Relaxed structures: RuAsSe

In RuAsSe, every As atom was replaced by P or Bi. Each began in the structure of RuAsSe, and the atoms and the lattice relaxed within its symmetry.

RuAsSe (P21/c), relaxed in r2SCAN:
{"group": "P2_1/c", "cell": {"a": 6.103, "b": 6.088, "c": 6.172, "beta": 112.47}, "sites": [["As", "4e", 0.3548, 0.6316, 0.1218], ["Ru", "4e", 0.225, 0.5022, 0.7065], ["Se", "4e", 0.1599, 0.1274, 0.8135]]}

RuPSe (P21/c), relaxed in r2SCAN:
{"group": "P2_1/c", "cell": {"a": 5.936, "b": 5.949, "c": 6.016, "beta": 112.01}, "sites": [["P", "4e", 0.3553, 0.6282, 0.1202], ["Ru", "4e", 0.2355, 0.5098, 0.7102], ["Se", "4e", 0.1658, 0.1235, 0.8081]]}

RuBiSe (P21/c), relaxed in PBEsol:
{"group": "P2_1/c", "cell": {"a": 6.506, "b": 6.394, "c": 6.521, "beta": 113.61}, "sites": [["Bi", "4e", 0.3552, 0.6384, 0.1254], ["Ru", "4e", 0.2023, 0.0136, 0.1969], ["Se", "4e", 0.1476, 0.1369, 0.8236]]}

RuPSe (P21/c), held on the lattice of RuAsSe, relaxed in r2SCAN:
{"group": "P2_1/c", "cell": {"a": 6.104, "b": 6.088, "c": 6.172, "beta": 112.47}, "sites": [["P", "4e", 0.3567, 0.6274, 0.1215], ["Ru", "4e", 0.236, 0.5096, 0.7125], ["Se", "4e", 0.1644, 0.1235, 0.8117]]}

RuPSe (P21/c), held on the lattice of RuAsSe, relaxed in PBEsol:
{"group": "P2_1/c", "cell": {"a": 6.062, "b": 6.048, "c": 6.137, "beta": 112.75}, "sites": [["P", "4e", 0.3576, 0.6299, 0.1191], ["Ru", "4e", 0.2351, 0.5098, 0.7106], ["Se", "4e", 0.1638, 0.1249, 0.8102]]}
